Relaxed structures: MgMoF5

One point defect at a time was put into MgMoF5: F vacancy (site 1 of 3); Mg vacancy; Mo vacancy. The perfect cell has 28 atoms. Its lattice was held, and the atoms relaxed.

A neutral F vacancy (site 1 of 3) in MgMoF5 (C2/c), 28-atom cell, spin-polarized, not the ground state, relaxed in r2SCAN (doubtful: the run may have ended in a false, metastable or unconverged electronic or spin state):
27
Lattice="0 -6.3948 0 1.0478 3.1974 6.8059 -8.6225 0 -0.0942" pbc="T T T"
Mo -4.308 -3.191 0.016
F -4.713 -1.261 0.588
F -2.439 -2.963 0.777
F -6.909 0.212 0.772
Mg -0.665 -3.005 1.463
F -0.815 -0.882 1.648
F -5.128 -4.079 1.684
Mg -5.278 0.192 1.869
F -7.657 -2.986 2.466
F -3.504 0.234 2.556
F -1.23 -4.459 2.744
Mo -1.635 0.006 3.316
F -5.887 -1.205 3.433
Mo -6.137 -3.209 3.737
F -2.006 -1.968 3.742
F -6.236 1.161 3.654
F 0.15 -0.254 4.257
F -4.293 -3.427 4.426
Mg -6.759 -0.161 5.022
Mg -2.448 -3.297 5.069
F -2.448 0.989 5.069
F -0.602 -3.427 5.713
F -5.045 -0.254 5.881
Mo -7.381 -3.209 6.307
F -2.89 -1.968 6.396
F -7.282 1.161 6.39
F 0.992 -1.205 6.705

A neutral Mg vacancy in MgMoF5 (C2/c), 28-atom cell, spin-polarized, not the ground state, relaxed in r2SCAN:
27
Lattice="0 -6.3948 0 1.0478 3.1974 6.8059 -8.6225 0 -0.0942" pbc="T T T"
Mo -0.022 -0.19 0.013
F -4.517 -1.061 0.314
F -0.467 -4.701 0.435
F -2.531 -2.862 0.904
F -6.905 0.066 0.86
F -5.077 -4.037 1.547
Mg -0.692 -3.118 1.466
F -0.866 -0.839 1.786
Mg -5.251 0.079 1.866
F -7.66 -3.131 2.378
F -3.412 0.336 2.429
F -5.476 -1.503 2.897
F -1.426 -4.259 3.018
Mo -5.921 -3.387 3.32
Mo -1.652 0.162 3.386
F -6.118 1.051 3.379
F -2.039 -1.743 3.811
F -4.168 -3.507 4.28
F -0.016 0.052 4.284
F -6.759 -2.711 5.022
Mg -2.448 -3.193 5.069
F -2.448 1.048 5.069
F -0.727 -3.507 5.858
F -4.879 0.052 5.854
F -2.856 -1.743 6.327
F -7.4 1.051 6.665
Mo -3.243 0.162 6.752

A neutral Mg vacancy in MgMoF5 (C2/c), 28-atom cell, spin-polarized, not the ground state, relaxed in PBEsol:
27
Lattice="0 -6.4009 0 1.0538 3.2004 6.7886 -8.6222 0 -0.1016" pbc="T T T"
Mo -0.023 -0.182 0.013
F -4.515 -1.069 0.299
F -0.442 -4.696 0.401
F -6.912 0.064 0.842
F -2.525 -2.874 0.892
Mg -0.689 -3.131 1.464
F -5.062 -4.002 1.55
F -0.878 -0.802 1.768
Mg -5.251 0.069 1.854
F -7.65 -3.137 2.375
F -3.414 0.327 2.426
F -5.498 -1.495 2.917
F -1.425 -4.27 3.02
Mo -5.916 -3.383 3.305
Mo -1.656 0.159 3.377
F -6.12 1.067 3.352
F -2.017 -1.756 3.788
F -4.173 -3.51 4.254
F -0.016 0.042 4.265
F -6.754 -2.731 5.003
Mg -2.443 -3.193 5.053
F -2.443 1.03 5.053
F -4.87 0.042 5.842
F -0.713 -3.51 5.853
F -2.869 -1.756 6.319
Mo -3.23 0.159 6.729
F -7.388 1.067 6.653
